Relaxed structures: Cu3In2AlO6

Biaxial strain was applied to Cu3In2AlO6 in the (10-10) plane. Positive strain is tensile. The atoms and the rest of the lattice relaxed, so that the only stress is the imposed one.

Cu3In2AlO6 (P-3m1), -1% biaxial strain in the (10-10) plane, relaxed in PBEsol (VASP):
{"group": "C2/m", "cell": {"a": 5.517, "b": 3.118, "c": 17.163, "beta": 90.03}, "sites": [["Al", "2c", 0, 0, 0.5], ["Cu", "2a", 0, 0, 0], ["Cu", "4i", 0.1649, 0.5, 0.6566], ["In", "4i", 0.1667, 0.5, 0.1716], ["O", "4i", 0.0023, 0, 0.894], ["O", "4i", 0.1643, 0.5, 0.7626], ["O", "4i", 0.1645, 0.5, 0.5503]]}

Cu3In2AlO6 (P-3m1), -0.5% biaxial strain in the (10-10) plane, relaxed in PBEsol (VASP):
{"group": "C2/m", "cell": {"a": 5.486, "b": 3.134, "c": 17.25, "beta": 90.01}, "sites": [["Al", "2c", 0, 0, 0.5], ["Cu", "2a", 0, 0, 0], ["Cu", "4i", 0.1657, 0.5, 0.3434], ["In", "4i", 0.1667, 0.5, 0.8284], ["O", "4i", 0.001, 0, 0.1058], ["O", "4i", 0.1655, 0.5, 0.4495], ["O", "4i", 0.1655, 0.5, 0.2375]]}

Cu3In2AlO6 (P-3m1), +0.5% biaxial strain in the (10-10) plane, relaxed in PBEsol (VASP):
{"group": "C2/m", "cell": {"a": 5.427, "b": 3.166, "c": 17.423, "beta": 90.0}, "sites": [["Al", "2c", 0, 0, 0.5], ["Cu", "2a", 0, 0, 0], ["Cu", "4i", 0.1677, 0.5, 0.3433], ["In", "4i", 0.1664, 0.5, 0.8284], ["O", "4i", 0.0009, 0, 0.8945], ["O", "4i", 0.1678, 0.5, 0.4492], ["O", "4i", 0.168, 0.5, 0.2378]]}

Cu3In2AlO6 (P-3m1), +1% biaxial strain in the (10-10) plane, relaxed in PBEsol (VASP):
{"group": "C2/m", "cell": {"a": 5.399, "b": 3.181, "c": 17.51, "beta": 90.01}, "sites": [["Al", "2c", 0, 0, 0.5], ["Cu", "2a", 0, 0, 0], ["Cu", "4i", 0.1689, 0.5, 0.3433], ["In", "4i", 0.1661, 0.5, 0.8284], ["O", "4i", 0.0017, 0, 0.8946], ["O", "4i", 0.1688, 0.5, 0.449], ["O", "4i", 0.1695, 0.5, 0.2378]]}

Cu3In2AlO6 (P-3m1), +1% biaxial strain in the (10-10) plane, other dimensions held, relaxed in PBEsol (VASP):
{"group": "C2/m", "cell": {"a": 5.456, "b": 3.181, "c": 17.51, "beta": 90.0}, "sites": [["Al", "2c", 0, 0, 0.5], ["Cu", "2a", 0, 0, 0], ["Cu", "4i", 0.1678, 0.5, 0.6568], ["In", "4i", 0.1664, 0.5, 0.1715], ["O", "4i", 0.0007, 0, 0.1056], ["O", "4i", 0.1678, 0.5, 0.5509], ["O", "4i", 0.168, 0.5, 0.7624]]}
